Relaxed structures: SnSiGe2

One point defect at a time was put into SnSiGe2: Sn-on-Si antisite (site 4 of 4); Ge vacancy (site 3 of 8); Si-on-Ge antisite (site 6 of 8). The perfect cell has 32 atoms. Its lattice was held, and the atoms relaxed.

SnSiGe2 (P1), relaxed in r2SCAN:
32
Lattice="0 8.2318 0 0.6502 4.1159 -7.1229 -13.4894 -2.058 0.0433" pbc="T T T"
Sn -12.831 2.058 -7.031
Sn -12.831 6.174 -7.031
Ge -10.234 6.174 -6.692
Ge -10.234 10.29 -6.692
Si -2.862 6.174 -6.228
Si -2.862 10.29 -6.228
Ge -0.464 6.174 -5.931
Ge -0.464 10.29 -5.931
Sn -6.32 4.116 -5.311
Sn -6.32 8.232 -5.311
Ge -3.699 4.116 -5.201
Ge -3.699 8.232 -5.201
Si -9.723 2.058 -4.356
Si -9.723 6.174 -4.356
Ge -7.313 2.058 -4.045
Ge -7.313 6.174 -4.045
Si 0.329 6.174 -3.643
Si 0.329 10.29 -3.643
Ge -10.737 4.116 -3.467
Ge -10.737 8.232 -3.467
Sn -3.066 4.116 -2.655
Sn -3.066 8.231 -2.655
Ge -0.435 4.116 -2.551
Ge -0.435 8.232 -2.551
Si -6.538 2.058 -1.75
Si -6.538 6.174 -1.75
Ge -4.129 2.058 -1.45
Ge -4.129 6.174 -1.45
Sn -10.037 0 -0.914
Sn -10.037 4.116 -0.914
Ge -7.422 0 -0.776
Ge -7.422 4.116 -0.776

SnSiGe2 (P1), relaxed in PBEsol:
32
Lattice="0 8.2249 0 0.6439 4.1124 -7.1036 -13.4582 -2.0562 0.034" pbc="T T T"
Sn -12.802 2.056 -7.013
Sn -12.802 6.169 -7.013
Ge -10.205 6.169 -6.682
Ge -10.205 10.281 -6.682
Si -2.868 6.169 -6.212
Si -2.868 10.282 -6.212
Ge -0.475 6.169 -5.916
Ge -0.475 10.281 -5.916
Sn -6.316 4.112 -5.301
Sn -6.316 8.225 -5.301
Ge -3.697 4.113 -5.189
Ge -3.697 8.225 -5.189
Si -9.701 2.056 -4.347
Si -9.701 6.169 -4.347
Ge -7.299 2.056 -4.033
Ge -7.299 6.168 -4.033
Si 0.321 6.169 -3.633
Si 0.321 10.281 -3.633
Ge -10.719 4.113 -3.477
Ge -10.719 8.225 -3.477
Sn -3.054 4.112 -2.649
Sn -3.054 8.224 -2.649
Ge -0.426 4.112 -2.54
Ge -0.426 8.225 -2.54
Si -6.52 2.056 -1.746
Si -6.52 6.169 -1.746
Ge -4.117 2.056 -1.45
Ge -4.117 6.168 -1.45
Sn -10.018 0 -0.93
Sn -10.018 4.113 -0.93
Ge -7.405 0 -0.783
Ge -7.405 4.113 -0.783

A neutral Sn-on-Si antisite (site 4 of 4) in SnSiGe2 (P1), 32-atom cell, relaxed in r2SCAN:
32
Lattice="0 8.2318 0 0.6502 4.1159 -7.1229 -13.4894 -2.058 0.0433" pbc="T T T"
Sn 0.587 4.118 -7.083
Sn -12.823 6.173 -7.026
Ge -10.223 6.175 -6.698
Ge -10.332 10.289 -6.706
Si -2.823 6.18 -6.18
Si -2.87 10.284 -6.22
Ge -0.443 6.186 -5.891
Ge -0.479 10.279 -5.929
Sn -6.321 4.115 -5.316
Sn -6.327 8.231 -5.318
Ge -3.697 4.112 -5.192
Ge -3.713 8.236 -5.196
Si -9.766 2.055 -4.396
Si -9.713 6.176 -4.363
Ge -7.382 2.056 -4.184
Ge -7.31 6.175 -4.05
Si -13.108 4.117 -3.586
Si 0.33 10.288 -3.645
Ge -10.707 4.119 -3.472
Ge -10.74 8.228 -3.476
Sn -3.018 4.145 -2.655
Sn -3.032 8.202 -2.665
Ge -0.397 4.129 -2.551
Ge -0.417 8.218 -2.564
Sn -6.511 2.058 -1.752
Si -6.544 6.174 -1.752
Ge -3.92 2.058 -1.412
Ge -4.136 6.173 -1.44
Sn -10.082 -0.025 -0.913
Sn -10.074 4.14 -0.909
Ge -7.488 -0.116 -0.73
Ge -7.484 4.232 -0.73

A neutral Sn-on-Si antisite (site 4 of 4) in SnSiGe2 (P1), 32-atom cell, relaxed in PBEsol:
32
Lattice="0 8.2249 0 0.6439 4.1124 -7.1036 -13.4582 -2.0562 0.034" pbc="T T T"
Sn 0.576 4.116 -7.057
Sn -12.794 6.167 -7.009
Ge -10.195 6.17 -6.686
Ge -10.313 10.28 -6.692
Si -2.829 6.176 -6.163
Si -2.876 10.276 -6.204
Ge -0.454 6.182 -5.871
Ge -0.491 10.268 -5.912
Sn -6.316 4.111 -5.306
Sn -6.323 8.224 -5.31
Ge -3.695 4.11 -5.181
Ge -3.714 8.23 -5.185
Si -9.747 2.052 -4.385
Si -9.692 6.172 -4.354
Ge -7.369 2.054 -4.17
Ge -7.297 6.169 -4.04
Si -13.082 4.113 -3.585
Si 0.32 10.28 -3.637
Ge -10.686 4.117 -3.481
Ge -10.724 8.22 -3.486
Sn -3.001 4.145 -2.651
Sn -3.016 8.191 -2.662
Ge -0.404 8.211 -2.556
Ge -0.383 4.125 -2.541
Si -6.523 6.17 -1.752
Sn -6.485 2.056 -1.747
Ge -3.899 2.056 -1.413
Ge -4.123 6.168 -1.439
Sn -10.068 -0.026 -0.929
Sn -10.058 4.139 -0.924
Ge -7.475 -0.116 -0.737
Ge -7.47 4.23 -0.738

A neutral Ge vacancy (site 3 of 8) in SnSiGe2 (P1), 32-atom cell, relaxed in r2SCAN:
31
Lattice="0 8.2318 0 0.6502 4.1159 -7.1229 -13.4894 -2.058 0.0433" pbc="T T T"
Ge -10.28 10.209 -6.73
Ge -10.174 6.098 -6.641
Si -2.897 10.28 -6.361
Si -2.844 6.157 -6.311
Ge -0.492 10.216 -5.974
Ge -0.417 6.142 -5.942
Ge -4.078 8.234 -5.586
Ge -3.683 4.103 -5.288
Sn -6.317 4.116 -5.238
Si -9.724 1.926 -4.401
Si -9.652 6.102 -4.303
Sn -7.087 1.467 -4.22
Ge -7.232 6.392 -4.055
Si 0.312 10.219 -3.688
Si -13.069 4.037 -3.614
Ge -10.758 8.138 -3.466
Ge -10.587 4.015 -3.365
Sn -3.2 8.178 -3.005
Sn -3.061 4.068 -2.73
Ge -0.53 8.148 -2.691
Ge -0.426 4.054 -2.589
Si -6.436 1.977 -1.698
Si -6.501 6.134 -1.742
Ge -4.096 6.186 -1.583
Ge -4.036 1.943 -1.532
Sn -9.987 -0.068 -0.917
Sn -9.792 4.034 -0.77
Ge -7.351 -0.058 -0.71
Ge -7.068 4.061 -0.534
Sn -0.069 8.164 -0.075
Sn -13.418 2.017 0.044

A neutral Ge vacancy (site 3 of 8) in SnSiGe2 (P1), 32-atom cell, relaxed in PBEsol:
31
Lattice="0 8.2249 0 0.6439 4.1124 -7.1036 -13.4582 -2.0562 0.034" pbc="T T T"
Sn -12.737 6.13 -7.063
Ge -10.268 10.205 -6.716
Ge -10.144 6.088 -6.62
Si -2.86 6.156 -6.287
Si -2.917 10.266 -6.346
Ge -0.513 10.203 -5.955
Ge -0.431 6.142 -5.919
Ge -4.148 8.226 -5.603
Ge -3.698 4.097 -5.278
Sn -6.335 4.11 -5.203
Si -9.671 1.924 -4.395
Sn -7.033 1.398 -4.256
Si -9.605 6.101 -4.287
Ge -7.183 6.437 -4.067
Si 0.309 10.211 -3.679
Si -13.021 4.031 -3.611
Ge -10.73 8.134 -3.478
Ge -10.536 4.01 -3.356
Sn -3.206 8.169 -3.032
Sn -3.058 4.061 -2.721
Ge -0.532 8.138 -2.692
Ge -0.422 4.052 -2.581
Si -6.435 1.994 -1.712
Si -6.496 6.125 -1.738
Ge -4.091 6.188 -1.588
Ge -4.034 1.931 -1.533
Sn -9.962 -0.069 -0.933
Sn -9.756 4.033 -0.76
Ge -7.325 -0.051 -0.71
Ge -7.03 4.068 -0.472
Sn -0.087 8.157 -0.075

A neutral Si-on-Ge antisite (site 6 of 8) in SnSiGe2 (P1), 32-atom cell, relaxed in r2SCAN:
32
Lattice="0 8.2318 0 0.6502 4.1159 -7.1229 -13.4894 -2.058 0.0433" pbc="T T T"
Sn -12.822 2.057 -7.032
Sn -12.832 6.175 -7.034
Ge -10.234 6.174 -6.692
Ge -10.22 10.29 -6.691
Si -2.871 6.174 -6.253
Si -2.864 10.291 -6.229
Ge -0.469 6.173 -5.942
Ge -0.464 10.291 -5.932
Sn -6.321 4.115 -5.311
Sn -6.321 8.232 -5.311
Ge -3.7 4.116 -5.201
Ge -3.699 8.233 -5.201
Si -9.719 2.059 -4.351
Si -9.726 6.173 -4.355
Ge -7.305 2.058 -4.036
Ge -7.315 6.173 -4.044
Si 0.313 6.174 -3.647
Si 0.327 10.29 -3.643
Ge -10.747 4.116 -3.467
Ge -10.738 8.232 -3.466
Sn -3.082 4.093 -2.644
Ge -0.446 4.113 -2.552
Sn -3.08 8.254 -2.643
Ge -0.443 8.235 -2.55
Si -6.502 2.058 -1.744
Si -6.537 6.174 -1.749
Ge -4.128 6.174 -1.452
Si -4.131 2.058 -1.445
Sn -10.029 0.004 -0.914
Sn -10.031 4.112 -0.916
Ge -7.413 0.004 -0.777
Ge -7.414 4.112 -0.777

A neutral Si-on-Ge antisite (site 6 of 8) in SnSiGe2 (P1), 32-atom cell, relaxed in PBEsol:
32
Lattice="0 8.2249 0 0.6439 4.1124 -7.1036 -13.4582 -2.0562 0.034" pbc="T T T"
Sn -12.791 2.055 -7.014
Sn -12.803 6.17 -7.017
Ge -10.207 6.169 -6.681
Ge -10.189 10.281 -6.681
Si -2.876 6.169 -6.238
Si -2.869 10.282 -6.214
Ge -0.48 6.167 -5.928
Ge -0.475 10.283 -5.916
Sn -6.318 4.111 -5.301
Sn -6.319 8.225 -5.301
Ge -3.699 4.113 -5.19
Ge -3.698 8.226 -5.19
Si -9.697 2.058 -4.34
Si -9.705 6.167 -4.345
Ge -7.29 2.057 -4.023
Ge -7.301 6.167 -4.032
Si 0.304 6.169 -3.638
Si 0.319 10.281 -3.633
Ge -10.731 4.112 -3.477
Ge -10.721 8.226 -3.476
Sn -3.071 4.088 -2.638
Sn -3.069 8.249 -2.637
Ge -0.439 4.11 -2.541
Ge -0.436 8.228 -2.539
Si -6.481 2.056 -1.74
Si -6.518 6.169 -1.745
Ge -4.115 6.168 -1.453
Si -4.118 2.056 -1.444
Sn -10.009 0.004 -0.93
Sn -10.011 4.108 -0.932
Ge -7.395 0.004 -0.784
Ge -7.396 4.108 -0.785
